Relaxed structures: Ti3Se5S

Biaxial strain was applied to a sheet of Ti3Se5S in its plane. Positive strain is tensile. Only the atoms relaxed in the strained cells.

A sheet of Ti3Se5S, +0.5% biaxial strain in its plane, relaxed in PBE (GPAW):
9
Lattice="6.1218 0 0 -3.0609 5.3017 0 0 0 16.1034" pbc="T T F"
Se 1.039 1.767 6.495
Se -2.05 3.55 6.495
Se 1.011 5.286 6.495
Ti -0.014 0.025 8.067
Ti 3.089 1.767 8.067
Ti -0.014 3.51 8.067
S -1.02 1.767 9.414
Se 2.041 0 9.602
Se 2.041 3.534 9.602

A sheet of Ti3Se5S, +1% biaxial strain in its plane, relaxed in PBE (GPAW):
9
Lattice="6.1523 0 0 -3.0762 5.328 0 0 0 16.1034" pbc="T T F"
Se 1.045 1.776 6.502
Se -2.06 3.569 6.502
Se 1.016 5.311 6.502
Ti -0.015 0.026 8.068
Ti 3.106 1.776 8.068
Ti -0.015 3.526 8.068
S -1.025 1.776 9.407
Se 2.051 0 9.595
Se 2.051 3.552 9.595

A sheet of Ti3Se5S, +1.5% biaxial strain in its plane, relaxed in PBE (GPAW):
9
Lattice="6.1828 0 0 -3.0914 5.3544 0 0 0 16.1034" pbc="T T F"
Se 1.051 1.785 6.509
Se -2.071 3.587 6.509
Se 1.02 5.337 6.509
Ti -0.015 0.027 8.068
Ti 3.122 1.785 8.068
Ti -0.015 3.543 8.068
S -1.03 1.785 9.4
Se 2.061 0 9.587
Se 2.061 3.57 9.587
